Hf2ZrNbO8 (C2/m)

Hf2ZrNbO8 was modelled from Hf2ZrTiO8 (C2/m; itself made from TiO2 by substitution) by replacing Ti by Nb.

VASP relaxed the cell in r2SCAN, with PBE PAW potentials (O, Zr_sv, Nb_sv, Hf_pv), a 520 eV cutoff, Gaussian smearing of 0.1 eV. That geometry also served for TASK (VASP). A copy was also relaxed with the machine-learned potential SevenNet-l3i5.

Computing times, on virtual CPUs of a shared AMD EPYC server
Method | k-points | One run
r2SCAN (VASP) | 6×6×7 | 4.9 min on 2 CPUs
MS2 (VASP) | 6×6×7 | 6.8 min on 2 CPUs
TASK (VASP) | 6×6×7 | 4.1 min on 2 CPUs
SevenNet-l3i5 | n/a | under 1 s on 1 CPU
One run is the wall time to compute the 12-atom cell from scratch, at fixed geometry with those k-points, plus any analysis of its bands, orbitals and charges, which differs between methods.

TASK is a meta-GGA for band gaps, whose exchange depends strongly on the kinetic energy density, with LDA correlation. The density of states is a broadened average over interpolated bands, and can be 20% or more from the value at the Fermi level itself.

The crystal is monoclinic (C2/m). Its primitive cell in extended XYZ format, in Å:
12
Lattice="2.2726 -5.3318 0.0191 5.7958 -0.0307 0.0191 0.0146 -0.0097 4.8254" pbc="T T T"
O 5.275 -3.506 3.356
O 3.92 -4.575 0.989
O 4.163 -0.798 3.874
O 6.843 -4.548 1.451
O 1.24 -0.824 3.413
O 5.736 -1.843 0.989
O 2.348 -3.53 3.874
O 2.808 -1.866 1.508
Nb 0 0 0
Zr 4.034 -2.681 0.019
Hf 2.905 -0.02 2.422
Hf 1.144 -2.671 2.422

At 0 K, SevenNet-l3i5 finds no imaginary vibration in a supercell of 24 atoms.

Formation energy (eV/atom): r2SCAN gives −3.531, SevenNet-l3i5 gives −3.153
Volume per atom (Å³): r2SCAN gives 12.40, SevenNet-l3i5 gives 12.78
Bulk modulus (GPa): SevenNet-l3i5 gives 210
Density of states within 0.4 eV of E_F (states/eV per atom): r2SCAN gives 0.45, TASK gives 0.41

It has no band gap in r2SCAN, and the states at the Fermi level are mainly Nb d.